Relaxed structures: Rb2WTlF6

In Rb2WTlF6, every Rb atom was replaced by Na, K or Cs. Each began in the structure of Rb2WTlF6, and the atoms and the lattice relaxed within its symmetry.

Rb2WTlF6 (Fm-3m), unstable to distortion according to a learned potential, relaxed in PBEsol (GPAW):
{"group": "Fm-3m", "cell": {"a": 9.291}, "sites": [["F", "24e", 0, 0, 0.2177], ["Rb", "8c", 0.25, 0.25, 0.25], ["Tl", "4b", 0, 0, 0.5], ["W", "4a", 0, 0, 0]]}

Cs2WTlF6 (Fm-3m), held on the lattice of Rb2WTlF6, relaxed in PBEsol (GPAW):
{"group": "Fm-3m", "cell": {"a": 9.291}, "sites": [["Cs", "8c", 0.25, 0.25, 0.25], ["F", "24e", 0, 0, 0.2183], ["Tl", "4b", 0, 0, 0.5], ["W", "4a", 0, 0, 0]]}
